Cubic HfAgCuIn from first principles

HfAgCuIn was built from ScAgCuIn (F-43m) by replacing Sc by Hf.

r2SCAN: meta-GGA DFT (our DFT code), gave the structure
PBEsol: plane-wave DFT (our DFT code), relaxed for itself

Computing times, on virtual CPUs of a shared AMD EPYC server
Method | k-points | One run
r2SCAN (our DFT code) | 9×9×9 | 29 s on 1 CPU
PBEsol (our DFT code) | 9×9×9 | 18 s on 1 CPU
OFR2 (VASP) | 9×9×9 | not given
SCAN (VASP) | 9×9×9 | not given
HSE06 (our DFT code) | 7×7×7 | 54 s on 2 CPUs
HISS+SOC (our DFT code) | 7×7×7 | 2.8 min on 8 CPUs
One run is the wall time to compute the 4-atom cell from scratch, at fixed geometry with those k-points, plus any analysis of its bands, orbitals and charges, which differs between methods.

The plasma energy is the unscreened one, from the bands' slopes on the Fermi surface, which was sampled on a fine grid of its own, and not on the k-mesh. It is not the plasmon's energy, which is shifted by transitions between bands. Among metals that have been measured, Drude fits to optical data mostly come within 10% of such values for simple and noble metals. They are up to about 40% lower for transition metals and their compounds, and lower still for strongly correlated ones. Spin-orbit coupling can matter with Hf: in tests on metals with 5d elements, it lowered the plasma energy by 5% typically and 17% at most. The resistivity is only the part that phonons cause in a perfect, ordered crystal, by the Boltzmann equation with harmonic phonons and no thermal expansion. ABINIT's is scaled to our DFT code's PBEsol plasma energy. In tests, half of 74 compounds measured 1.1 to 2 times r2SCAN's value, or 1.2 to 2.1 times PBEsol's, in part from their defects. A quarter measured more, carbides often several times as much, and a few about a third less than was computed. Spin-orbit coupling is left out, and can matter with Hf: in tests with Ta, W, Re, Ir and Pt, leaving it out put the resistivity 4 to 36% low.

Cubic, F-43m (No. 216), with a = 6.552 Å
Hf 4a (0, 0, 0)
Cu 4c (1/4, 1/4, 1/4)
Ag 4d (1/4, 1/4, 3/4)
In 4b (0, 0, 1/2)

Method | Formation energy (eV/atom) | Volume per atom (Å³) | Resistivity from phonons at 300 K (mean over directions), in μΩ cm | Drude plasma energy (mean over directions), in eV
r2SCAN | −0.091 | 17.58 | 16.1 | 5.38
PBEsol | −0.113 | 17.24 | 16.0 | 5.29

It has no band gap in r2SCAN, and the states at the Fermi level are mainly Hf d. It has none in HSE06 or HISS+SOC either. In ABINIT, PBEsol gives a resistivity from phonons at 300 K (mean over directions) of 18.4 μΩ cm (while in our DFT code it gives 16.0 μΩ cm).

At 0 K, r2SCAN finds no imaginary vibration in a supercell of 256 atoms.